Computed properties of RbK3Cu4O4 (Imm2)

RbK3Cu4O4 was derived from KCuS (Cmcm) by replacing S by O, then replacing 25% of the K by Rb in an ordered pattern.

HSE06: hybrid DFT, gave the structure
r2SCAN: meta-GGA DFT, relaxed for itself
MACE-MPA-0: machine-learned potential, relaxed for itself
r2SCAN+D4: meta-GGA DFT, relaxed for itself

Computing times, on virtual CPUs of a shared AMD EPYC server
Method | k-points | One run
HSE06 | 4×4×4 | 1.7 min on 4 CPUs
r2SCAN | 6×6×6 | 2.9 min on 1 CPU
r2SCAN+D4 | 6×6×6 | 1.7 min on 1 CPU
HSE12s | 3×3×3 | 79 s on 2 CPUs
MACE-MPA-0 | n/a | under 1 s on 1 CPU
One run is the wall time to compute the 12-atom cell from scratch, at fixed geometry with those k-points, plus any analysis of its bands, orbitals and charges, which differs between methods. Semilocal runs correct the energies, forces and stresses of HSE06 and HSE12s for a coarse k-mesh, and a single run's time leaves them out.

The crystal is orthorhombic, Imm2 (No. 44), with a = 5.235 Å, b = 10.116 Å, c = 10.274 Å. Its sites are O 2a (0, 0, 0.1313), 2b (0, 1/2, 0.1229), 4d (0, 0.2470, 0.8723); Rb 2a (0, 0, 0.7025); K 2b (1/2, 0, 0.2005), 4d (0, 0.2476, 0.2992); Cu 4d (0, 0.3742, 0.9971), 4d (0, 0.1247, 0.0029).

At 0 K, HSE06 finds no imaginary vibration at the zone centre, though the hybrid HSE12s in a DFT program finds a vibration that is very soft or unstable. Its HSE06 energy of mixing from KCuO and RbCuO in the Cmcm structure is +4 meV/atom.

Property | HSE06 | r2SCAN | MACE-MPA-0 | r2SCAN+D4
Band gap (eV) | 2.53 | 1.31 | n/a | 1.30
Formation energy (eV/atom) | −0.991 | −1.063 | −1.076 | −1.038
Volume per atom (Å³) | 22.67 | 21.89 | 22.74 | 21.60
Bulk modulus (GPa) | n/a | n/a | 27 | n/a
Harmonic-mean electron mass (m_e) | n/a | 1.072 | n/a | 1.051
Shear modulus (GPa) | n/a | n/a | 8 | n/a

In HSE06 the gap is nearly direct in this ordered cell.